Relaxed structures: CrNiF6

In CrNiF6, every Ni atom was replaced by Mn or Co. Each began in the structure of CrNiF6, and the atoms and the lattice relaxed within its symmetry.

CrNiF6 (R-3), spin-polarized, relaxed in r2SCAN:
{"group": "R-3", "cell": {"a": 4.9, "c": 13.165}, "sites": [["Cr", "3b", 0, 0, 0.5], ["F", "18f", 0.016, 0.3766, 0.2476], ["Ni", "3a", 0, 0, 0]]}

CrCoF6 (R-3), spin-polarized, relaxed in r2SCAN:
{"group": "R-3", "cell": {"a": 4.928, "c": 13.232}, "sites": [["Co", "3a", 0, 0, 0], ["Cr", "3b", 0, 0, 0.5], ["F", "18f", 0.0076, 0.3767, 0.2488]]}

CrCoF6 (R-3), spin-polarized, relaxed in PBEsol:
{"group": "R-3", "cell": {"a": 4.948, "c": 13.185}, "sites": [["Co", "3a", 0, 0, 0], ["Cr", "3b", 0, 0, 0.5], ["F", "18f", 0.0101, 0.6278, 0.2479]]}

CrCoF6 (R-3), spin-polarized, relaxed in r2SCAN+rVV10:
{"group": "R-3", "cell": {"a": 4.839, "c": 13.241}, "sites": [["Co", "3a", 0, 0, 0], ["Cr", "3b", 0, 0, 0.5], ["F", "18f", 0.0075, 0.365, 0.2488]]}

CrMnF6 (R-3), held on the lattice of CrNiF6, spin-polarized, relaxed in r2SCAN:
{"group": "R-3", "cell": {"a": 4.9, "c": 13.166}, "sites": [["Cr", "3b", 0, 0, 0.5], ["F", "18f", 0.0019, 0.3658, 0.2498], ["Mn", "3a", 0, 0, 0]]}

CrMnF6 (R-3), held on the lattice of CrNiF6, spin-polarized, relaxed in PBEsol:
{"group": "R-3", "cell": {"a": 4.899, "c": 13.11}, "sites": [["Cr", "3b", 0, 0, 0.5], ["F", "18f", 0.0027, 0.3698, 0.2497], ["Mn", "3a", 0, 0, 0]]}

CrMnF6 (R-3), held on the lattice of CrNiF6, spin-polarized, relaxed in r2SCAN+rVV10:
{"group": "R-3", "cell": {"a": 4.818, "c": 13.158}, "sites": [["Cr", "3b", 0, 0, 0.5], ["F", "18f", 0.002, 0.6468, 0.2498], ["Mn", "3a", 0, 0, 0]]}
